Relaxed structures: Mg2GeO4

In Mg2GeO4, one Ge atom in 8 was replaced by P or Cu. All runs used one cell of 56 atoms, in which the atoms and the lattice relaxed.

Mg2GeO4 (Fd-3m), relaxed in r2SCAN0:
{"group": "Fd-3m", "origin": 2, "cell": {"a": 8.191}, "sites": [["Ge", "8a", 0.125, 0.125, 0.125], ["Mg", "16d", 0, 0, 0.5], ["O", "32e", 0.0006, 0.0006, 0.2494]]}

P substituting for Ge in Mg2GeO4 (Fd-3m), 1 in 8, spin-polarized, relaxed in r2SCAN:
{"group": "P-43m", "cell": {"a": 8.256}, "sites": [["Ge", "3c", 0, 0.5, 0.5], ["Ge", "4e", 0.2498, 0.2498, 0.2498], ["Mg", "4e", 0.3749, 0.3749, 0.6251], ["Mg", "12i", 0.1247, 0.1247, 0.6226], ["O", "4e", 0.1095, 0.1095, 0.8905], ["O", "4e", 0.3748, 0.3748, 0.3748], ["O", "12i", 0.1237, 0.1237, 0.3736], ["O", "12i", 0.1247, 0.3726, 0.6274], ["P", "1a", 0, 0, 0]]}

P substituting for Ge in Mg2GeO4 (Fd-3m), 1 in 8, spin-polarized, relaxed in PBEsol:
{"group": "P-43m", "cell": {"a": 8.274}, "sites": [["Ge", "3c", 0, 0.5, 0.5], ["Ge", "4e", 0.2497, 0.2497, 0.2497], ["Mg", "4e", 0.3749, 0.3749, 0.6251], ["Mg", "12i", 0.1247, 0.1247, 0.6227], ["O", "4e", 0.1098, 0.1098, 0.8902], ["O", "4e", 0.375, 0.375, 0.375], ["O", "12i", 0.1234, 0.1234, 0.3739], ["O", "12i", 0.125, 0.3725, 0.6275], ["P", "1a", 0, 0, 0]]}

P substituting for Ge in Mg2GeO4 (Fd-3m), 1 in 8, spin-polarized, relaxed in r2SCAN+D3(BJ):
{"group": "P-43m", "cell": {"a": 8.227}, "sites": [["Ge", "3c", 0, 0.5, 0.5], ["Ge", "4e", 0.2498, 0.2498, 0.2498], ["Mg", "4e", 0.3749, 0.3749, 0.6251], ["Mg", "12i", 0.1247, 0.1247, 0.6228], ["O", "4e", 0.1098, 0.1098, 0.8902], ["O", "4e", 0.3749, 0.3749, 0.3749], ["O", "12i", 0.1236, 0.1236, 0.3737], ["O", "12i", 0.1249, 0.3725, 0.6275], ["P", "1a", 0, 0, 0]]}

Cu substituting for Ge in Mg2GeO4 (Fd-3m), 1 in 8, spin-polarized, relaxed in r2SCAN:
{"group": "P-43m", "cell": {"a": 8.259}, "sites": [["Cu", "1a", 0, 0, 0], ["Ge", "3c", 0, 0.5, 0.5], ["Ge", "4e", 0.2493, 0.2493, 0.2493], ["Mg", "4e", 0.3751, 0.3751, 0.6249], ["Mg", "12i", 0.1252, 0.1252, 0.6238], ["O", "4e", 0.1289, 0.1289, 0.8711], ["O", "4e", 0.3743, 0.3743, 0.3743], ["O", "12i", 0.1249, 0.3757, 0.6243], ["O", "12i", 0.1251, 0.1251, 0.3747]]}

Cu substituting for Ge in Mg2GeO4 (Fd-3m), 1 in 8, spin-polarized, relaxed in PBEsol:
{"group": "P-43m", "cell": {"a": 8.278}, "sites": [["Cu", "1a", 0, 0, 0], ["Ge", "3c", 0, 0.5, 0.5], ["Ge", "4e", 0.2492, 0.2492, 0.2492], ["Mg", "4e", 0.3751, 0.3751, 0.6249], ["Mg", "12i", 0.1253, 0.1253, 0.624], ["O", "4e", 0.1291, 0.1291, 0.8709], ["O", "4e", 0.3745, 0.3745, 0.3745], ["O", "12i", 0.1249, 0.1249, 0.375], ["O", "12i", 0.1253, 0.3755, 0.6245]]}

Cu substituting for Ge in Mg2GeO4 (Fd-3m), 1 in 8, spin-polarized, relaxed in r2SCAN+D3(BJ):
{"group": "P-43m", "cell": {"a": 8.23}, "sites": [["Cu", "1a", 0, 0, 0], ["Ge", "3c", 0, 0.5, 0.5], ["Ge", "4e", 0.2493, 0.2493, 0.2493], ["Mg", "4e", 0.3751, 0.3751, 0.6249], ["Mg", "12i", 0.1252, 0.1252, 0.6238], ["O", "4e", 0.1289, 0.1289, 0.8711], ["O", "4e", 0.3744, 0.3744, 0.3744], ["O", "12i", 0.125, 0.125, 0.3749], ["O", "12i", 0.1251, 0.3755, 0.6245]]}

Cu substituting for Ge in Mg2GeO4 (Fd-3m), 1 in 8, spin-polarized, relaxed in r2SCAN0:
{"group": "P-43m", "cell": {"a": 8.2}, "sites": [["Cu", "1a", 0, 0, 0], ["Ge", "3c", 0, 0.5, 0.5], ["Ge", "4e", 0.2494, 0.2494, 0.2494], ["Mg", "4e", 0.3751, 0.3751, 0.6249], ["Mg", "12i", 0.1251, 0.1251, 0.6235], ["O", "4e", 0.1279, 0.1279, 0.8721], ["O", "4e", 0.3741, 0.3741, 0.3741], ["O", "12i", 0.1245, 0.3758, 0.6242], ["O", "12i", 0.1255, 0.1255, 0.3745]]}

Cu substituting for Ge in Mg2GeO4 (Fd-3m), 1 in 8, spin-polarized, relaxed in HSE06:
{"group": "P-43m", "cell": {"a": 8.257}, "sites": [["Cu", "1a", 0, 0, 0], ["Ge", "3c", 0, 0.5, 0.5], ["Ge", "4e", 0.2494, 0.2494, 0.2494], ["Mg", "4e", 0.3751, 0.3751, 0.6249], ["Mg", "12i", 0.1252, 0.1252, 0.6235], ["O", "4e", 0.1282, 0.1282, 0.8718], ["O", "4e", 0.3741, 0.3741, 0.3741], ["O", "12i", 0.1246, 0.3757, 0.6243], ["O", "12i", 0.1254, 0.1254, 0.3746]]}
